Monoclinic Ni3Cd3Sn2 from first principles

This crystal was modelled from Pt3Cd3Sn2 (Pm; itself made from Ag3Sn by substitution) by replacing Pt by Ni.

PBE: plane-wave DFT (VASP), gave the structure
MACE-MPA-0: machine-learned potential, relaxed for itself

Computing times, on virtual CPUs of a shared server
Method | k-points | One run
PBE (VASP) | 6×10×6 | 4 min on 2 CPUs
MACE-MPA-0 | n/a | under 1 s on 1 CPU
One run is the wall time to compute the 8-atom cell from scratch, at fixed geometry with those k-points, plus any analysis of its bands, orbitals and charges, which differs between methods.

The density of states is a broadened average over interpolated bands, and can be 20% or more from the value at the Fermi level itself. The properties listed below are for a state with no moment on Ni.

data_Ni3Cd3Sn2
_symmetry_space_group_name_H-M 'Pm'
_symmetry_Int_Tables_number 6
_cell_length_a 6.642
_cell_length_b 3.335
_cell_length_c 6.806
_cell_angle_alpha 90
_cell_angle_beta 93.64
_cell_angle_gamma 90
loop_
_atom_site_label
_atom_site_fract_x
_atom_site_fract_y
_atom_site_fract_z
Cd1 0.4464 0 0.7287
Cd2 0.8006 0 0.0211
Cd3 0.2013 0.5 0.9992
Sn1 0.0166 0 0.5854
Sn2 0.5617 0.5 0.3516
Ni1 0.9488 0.5 0.3008
Ni2 0.7619 0.5 0.7029
Ni3 0.2627 0 0.3102

Formation energy (eV/atom): PBE gives −0.030, MACE-MPA-0 gives −0.020
Volume per atom (Å³): PBE gives 18.81, MACE-MPA-0 gives 18.71
Bulk modulus (GPa): MACE-MPA-0 gives 70
Density of states at E_F (states/eV per atom): PBE gives 0.46

It has no band gap in PBE, and the states at the Fermi level are mainly Ni d.

At 0 K, MACE-MPA-0 finds it unstable, with imaginary vibration in a supercell of 16 atoms (down to 26i cm⁻¹).